Relaxed structures: LaYPd2

One point defect at a time was put into LaYPd2: Pd-on-Y antisite; La vacancy; H interstitial. The perfect cell has 32 atoms. Its lattice was held, and the atoms relaxed.

LaYPd2 (P4/mmm), relaxed in PBEsol:
{"group": "P4/mmm", "cell": {"a": 3.528, "c": 7.129}, "sites": [["La", "1a", 0, 0, 0], ["Pd", "2h", 0.5, 0.5, 0.2742], ["Y", "1b", 0, 0, 0.5]]}

LaYPd2 (P4/mmm), relaxed in r2SCAN+rVV10:
{"group": "P4/mmm", "cell": {"a": 3.558, "c": 7.17}, "sites": [["La", "1a", 0, 0, 0], ["Pd", "2h", 0.5, 0.5, 0.2741], ["Y", "1b", 0, 0, 0.5]]}

A neutral Pd-on-Y antisite in LaYPd2 (P4/mmm), 32-atom cell, relaxed in r2SCAN:
{"group": "I4/mmm", "cell": {"a": 10.116, "c": 14.414}, "sites": [["La", "4d", 0, 0.5, 0.25], ["La", "4e", 0, 0, 0.215], ["La", "8f", 0.25, 0.25, 0.25], ["Pd", "2a", 0, 0, 0], ["Pd", "16n", 0, 0.2472, 0.3896], ["Pd", "16n", 0, 0.2615, 0.1152], ["Y", "2b", 0, 0, 0.5], ["Y", "4c", 0, 0.5, 0], ["Y", "8h", 0.2391, 0.2391, 0]]}

A neutral Pd-on-Y antisite in LaYPd2 (P4/mmm), 32-atom cell, relaxed in PBEsol:
{"group": "I4/mmm", "cell": {"a": 9.979, "c": 14.257}, "sites": [["La", "4d", 0, 0.5, 0.25], ["La", "4e", 0, 0, 0.2201], ["La", "8f", 0.25, 0.25, 0.25], ["Pd", "2a", 0, 0, 0], ["Pd", "16n", 0, 0.2476, 0.3879], ["Pd", "16n", 0, 0.2586, 0.1144], ["Y", "2b", 0, 0, 0.5], ["Y", "4c", 0, 0.5, 0], ["Y", "8h", 0.2399, 0.2399, 0]]}

A neutral Pd-on-Y antisite in LaYPd2 (P4/mmm), 32-atom cell, relaxed in r2SCAN+rVV10:
{"group": "I4/mmm", "cell": {"a": 10.064, "c": 14.34}, "sites": [["La", "4d", 0, 0.5, 0.25], ["La", "4e", 0, 0, 0.2176], ["La", "8f", 0.25, 0.25, 0.25], ["Pd", "2a", 0, 0, 0], ["Pd", "16n", 0, 0.2467, 0.3889], ["Pd", "16n", 0, 0.2599, 0.1146], ["Y", "2b", 0, 0, 0.5], ["Y", "4c", 0, 0.5, 0], ["Y", "8h", 0.2396, 0.2396, 0]]}

A neutral La vacancy in LaYPd2 (P4/mmm), 32-atom cell, relaxed in r2SCAN:
{"group": "I4/mmm", "cell": {"a": 10.116, "c": 14.414}, "sites": [["La", "2b", 0, 0, 0.5], ["La", "4c", 0, 0.5, 0], ["La", "8h", 0.2233, 0.2233, 0], ["Pd", "16n", 0, 0.2436, 0.3653], ["Pd", "16n", 0, 0.2656, 0.1425], ["Y", "4d", 0, 0.5, 0.25], ["Y", "4e", 0, 0, 0.2354], ["Y", "8f", 0.25, 0.25, 0.25]]}

A neutral La vacancy in LaYPd2 (P4/mmm), 32-atom cell, relaxed in PBEsol:
{"group": "I4/mmm", "cell": {"a": 9.979, "c": 14.257}, "sites": [["La", "2b", 0, 0, 0.5], ["La", "4c", 0, 0.5, 0], ["La", "8h", 0.2246, 0.2246, 0], ["Pd", "16n", 0, 0.2436, 0.3664], ["Pd", "16n", 0, 0.2652, 0.1417], ["Y", "4d", 0, 0.5, 0.25], ["Y", "4e", 0, 0, 0.2358], ["Y", "8f", 0.25, 0.25, 0.25]]}

A neutral La vacancy in LaYPd2 (P4/mmm), 32-atom cell, relaxed in r2SCAN+rVV10:
{"group": "I4/mmm", "cell": {"a": 10.064, "c": 14.34}, "sites": [["La", "2b", 0, 0, 0.5], ["La", "4c", 0, 0.5, 0], ["La", "8h", 0.2237, 0.2237, 0], ["Pd", "16n", 0, 0.2439, 0.366], ["Pd", "16n", 0, 0.265, 0.1423], ["Y", "4d", 0, 0.5, 0.25], ["Y", "4e", 0, 0, 0.2354], ["Y", "8f", 0.25, 0.25, 0.25]]}

A neutral H interstitial in LaYPd2 (P4/mmm), 32-atom cell, relaxed in r2SCAN:
{"group": "Fmm2", "cell": {"a": 14.306, "b": 14.414, "c": 14.306}, "sites": [["H", "4a", 0, 0, 0.7479], ["La", "8d", 0.1211, 0, 0.371], ["La", "8d", 0.1231, 0, 0.1268], ["La", "8d", 0.1273, 0, 0.8767], ["La", "8d", 0.1287, 0, 0.6207], ["Pd", "8c", 0, 0.1365, 0.7469], ["Pd", "8c", 0, 0.1369, 0.5024], ["Pd", "8c", 0, 0.1369, 0.9986], ["Pd", "8c", 0, 0.1443, 0.2468], ["Pd", "16e", 0.2481, 0.1369, 0.7505], ["Pd", "16e", 0.25, 0.1364, 0.4969], ["Y", "16e", 0.1248, 0.2495, 0.374], ["Y", "16e", 0.126, 0.2495, 0.1232]]}

A neutral H interstitial in LaYPd2 (P4/mmm), 32-atom cell, relaxed in PBEsol:
{"group": "Fmm2", "cell": {"a": 14.113, "b": 14.257, "c": 14.113}, "sites": [["H", "4a", 0, 0, 0.748], ["La", "8d", 0.1205, 0, 0.3703], ["La", "8d", 0.1225, 0, 0.1273], ["La", "8d", 0.1273, 0, 0.8766], ["La", "8d", 0.1286, 0, 0.6207], ["Pd", "8c", 0, 0.137, 0.998], ["Pd", "8c", 0, 0.137, 0.502], ["Pd", "8c", 0, 0.1373, 0.7474], ["Pd", "8c", 0, 0.144, 0.2473], ["Pd", "16e", 0.248, 0.137, 0.75], ["Pd", "16e", 0.25, 0.136, 0.4974], ["Y", "16e", 0.125, 0.2493, 0.3741], ["Y", "16e", 0.126, 0.2494, 0.1231]]}

A neutral H interstitial in LaYPd2 (P4/mmm), 32-atom cell, relaxed in r2SCAN+rVV10:
{"group": "Fmm2", "cell": {"a": 14.233, "b": 14.34, "c": 14.233}, "sites": [["H", "4a", 0, 0, 0.7469], ["La", "8d", 0.1191, 0, 0.3709], ["La", "8d", 0.1245, 0, 0.1273], ["La", "8d", 0.1265, 0, 0.8769], ["La", "8d", 0.13, 0, 0.6205], ["Pd", "8c", 0, 0.1366, 0.0002], ["Pd", "8c", 0, 0.1368, 0.5045], ["Pd", "8c", 0, 0.137, 0.7453], ["Pd", "8c", 0, 0.1442, 0.2449], ["Pd", "16e", 0.2478, 0.1367, 0.7523], ["Pd", "16e", 0.25, 0.1362, 0.9951], ["Y", "16e", 0.1241, 0.2493, 0.374], ["Y", "16e", 0.1268, 0.2494, 0.1231]]}
